Relaxed structures: In6GaSbAs6

Hydrostatic pressure was applied to In6GaSbAs6. The atoms and the lattice relaxed at each pressure.

In6GaSbAs6 (R3m), relaxed in WC (SIESTA):
{"group": "R3m", "cell": {"a": 4.336, "c": 74.255}, "sites": [["As", "3a", 0, 0, 0.0003], ["As", "3a", 0, 0, 0.2861], ["As", "3a", 0, 0, 0.4288], ["As", "3a", 0, 0, 0.5718], ["As", "3a", 0, 0, 0.7145], ["As", "3a", 0, 0, 0.8576], ["Ga", "3a", 0, 0, 0.4621], ["In", "3a", 0, 0, 0.036], ["In", "3a", 0, 0, 0.179], ["In", "3a", 0, 0, 0.3218], ["In", "3a", 0, 0, 0.6076], ["In", "3a", 0, 0, 0.7502], ["In", "3a", 0, 0, 0.8933], ["Sb", "3a", 0, 0, 0.1408]]}

In6GaSbAs6 (R3m), at 0.5 GPa, relaxed in r2SCAN (VASP):
{"group": "R3m", "cell": {"a": 4.312, "c": 73.87}, "sites": [["As", "3a", 0, 0, 0.0003], ["As", "3a", 0, 0, 0.2861], ["As", "3a", 0, 0, 0.4288], ["As", "3a", 0, 0, 0.5718], ["As", "3a", 0, 0, 0.7146], ["As", "3a", 0, 0, 0.8576], ["Ga", "3a", 0, 0, 0.462], ["In", "3a", 0, 0, 0.036], ["In", "3a", 0, 0, 0.179], ["In", "3a", 0, 0, 0.3218], ["In", "3a", 0, 0, 0.6076], ["In", "3a", 0, 0, 0.7503], ["In", "3a", 0, 0, 0.8933], ["Sb", "3a", 0, 0, 0.1407]]}

In6GaSbAs6 (R3m), at 0.5 GPa, relaxed in PBEsol (VASP):
{"group": "R3m", "cell": {"a": 4.299, "c": 73.613}, "sites": [["As", "3a", 0, 0, 0.0003], ["As", "3a", 0, 0, 0.2861], ["As", "3a", 0, 0, 0.4288], ["As", "3a", 0, 0, 0.5718], ["As", "3a", 0, 0, 0.7146], ["As", "3a", 0, 0, 0.8576], ["Ga", "3a", 0, 0, 0.462], ["In", "3a", 0, 0, 0.036], ["In", "3a", 0, 0, 0.179], ["In", "3a", 0, 0, 0.3218], ["In", "3a", 0, 0, 0.6076], ["In", "3a", 0, 0, 0.7503], ["In", "3a", 0, 0, 0.8933], ["Sb", "3a", 0, 0, 0.1407]]}

In6GaSbAs6 (R3m), at 0.5 GPa, relaxed in WC (SIESTA):
{"group": "R3m", "cell": {"a": 4.323, "c": 74.033}, "sites": [["As", "3a", 0, 0, 0.0003], ["As", "3a", 0, 0, 0.2861], ["As", "3a", 0, 0, 0.4288], ["As", "3a", 0, 0, 0.5718], ["As", "3a", 0, 0, 0.7145], ["As", "3a", 0, 0, 0.8576], ["Ga", "3a", 0, 0, 0.4621], ["In", "3a", 0, 0, 0.036], ["In", "3a", 0, 0, 0.179], ["In", "3a", 0, 0, 0.3218], ["In", "3a", 0, 0, 0.6076], ["In", "3a", 0, 0, 0.7503], ["In", "3a", 0, 0, 0.8933], ["Sb", "3a", 0, 0, 0.1408]]}

In6GaSbAs6 (R3m), at 1 GPa, relaxed in r2SCAN (VASP):
{"group": "R3m", "cell": {"a": 4.3, "c": 73.665}, "sites": [["As", "3a", 0, 0, 0.1424], ["As", "3a", 0, 0, 0.2854], ["As", "3a", 0, 0, 0.4282], ["As", "3a", 0, 0, 0.5712], ["As", "3a", 0, 0, 0.7139], ["As", "3a", 0, 0, 0.9997], ["Ga", "3a", 0, 0, 0.538], ["In", "3a", 0, 0, 0.1067], ["In", "3a", 0, 0, 0.2497], ["In", "3a", 0, 0, 0.3924], ["In", "3a", 0, 0, 0.6782], ["In", "3a", 0, 0, 0.821], ["In", "3a", 0, 0, 0.964], ["Sb", "3a", 0, 0, 0.8593]]}

In6GaSbAs6 (R3m), at 1 GPa, relaxed in PBEsol (VASP):
{"group": "R3m", "cell": {"a": 4.286, "c": 73.403}, "sites": [["As", "3a", 0, 0, 0.1424], ["As", "3a", 0, 0, 0.2854], ["As", "3a", 0, 0, 0.4282], ["As", "3a", 0, 0, 0.5712], ["As", "3a", 0, 0, 0.7139], ["As", "3a", 0, 0, 0.9997], ["Ga", "3a", 0, 0, 0.5379], ["In", "3a", 0, 0, 0.1067], ["In", "3a", 0, 0, 0.2497], ["In", "3a", 0, 0, 0.3924], ["In", "3a", 0, 0, 0.6782], ["In", "3a", 0, 0, 0.821], ["In", "3a", 0, 0, 0.9639], ["Sb", "3a", 0, 0, 0.8593]]}

In6GaSbAs6 (R3m), at 1 GPa, relaxed in WC (SIESTA):
{"group": "R3m", "cell": {"a": 4.311, "c": 73.826}, "sites": [["As", "3a", 0, 0, 0.1424], ["As", "3a", 0, 0, 0.2854], ["As", "3a", 0, 0, 0.4282], ["As", "3a", 0, 0, 0.5712], ["As", "3a", 0, 0, 0.7139], ["As", "3a", 0, 0, 0.9997], ["Ga", "3a", 0, 0, 0.5379], ["In", "3a", 0, 0, 0.1067], ["In", "3a", 0, 0, 0.2497], ["In", "3a", 0, 0, 0.3924], ["In", "3a", 0, 0, 0.6782], ["In", "3a", 0, 0, 0.821], ["In", "3a", 0, 0, 0.964], ["Sb", "3a", 0, 0, 0.8592]]}

In6GaSbAs6 (R3m), at 1.5 GPa, relaxed in r2SCAN (VASP):
{"group": "R3m", "cell": {"a": 4.289, "c": 73.469}, "sites": [["As", "3a", 0, 0, 0.0003], ["As", "3a", 0, 0, 0.2861], ["As", "3a", 0, 0, 0.4288], ["As", "3a", 0, 0, 0.5718], ["As", "3a", 0, 0, 0.7146], ["As", "3a", 0, 0, 0.8576], ["Ga", "3a", 0, 0, 0.462], ["In", "3a", 0, 0, 0.0361], ["In", "3a", 0, 0, 0.179], ["In", "3a", 0, 0, 0.3218], ["In", "3a", 0, 0, 0.6075], ["In", "3a", 0, 0, 0.7503], ["In", "3a", 0, 0, 0.8933], ["Sb", "3a", 0, 0, 0.1407]]}

In6GaSbAs6 (R3m), at 1.5 GPa, relaxed in PBEsol (VASP):
{"group": "R3m", "cell": {"a": 4.275, "c": 73.201}, "sites": [["As", "3a", 0, 0, 0.1424], ["As", "3a", 0, 0, 0.2854], ["As", "3a", 0, 0, 0.4282], ["As", "3a", 0, 0, 0.5712], ["As", "3a", 0, 0, 0.7139], ["As", "3a", 0, 0, 0.9997], ["Ga", "3a", 0, 0, 0.5379], ["In", "3a", 0, 0, 0.1067], ["In", "3a", 0, 0, 0.2497], ["In", "3a", 0, 0, 0.3924], ["In", "3a", 0, 0, 0.6782], ["In", "3a", 0, 0, 0.821], ["In", "3a", 0, 0, 0.9639], ["Sb", "3a", 0, 0, 0.8593]]}

In6GaSbAs6 (R3m), at 1.5 GPa, relaxed in WC (SIESTA):
{"group": "R3m", "cell": {"a": 4.3, "c": 73.628}, "sites": [["As", "3a", 0, 0, 0.0003], ["As", "3a", 0, 0, 0.2861], ["As", "3a", 0, 0, 0.4288], ["As", "3a", 0, 0, 0.5718], ["As", "3a", 0, 0, 0.7146], ["As", "3a", 0, 0, 0.8576], ["Ga", "3a", 0, 0, 0.4622], ["In", "3a", 0, 0, 0.036], ["In", "3a", 0, 0, 0.1789], ["In", "3a", 0, 0, 0.3218], ["In", "3a", 0, 0, 0.6075], ["In", "3a", 0, 0, 0.7503], ["In", "3a", 0, 0, 0.8933], ["Sb", "3a", 0, 0, 0.1408]]}
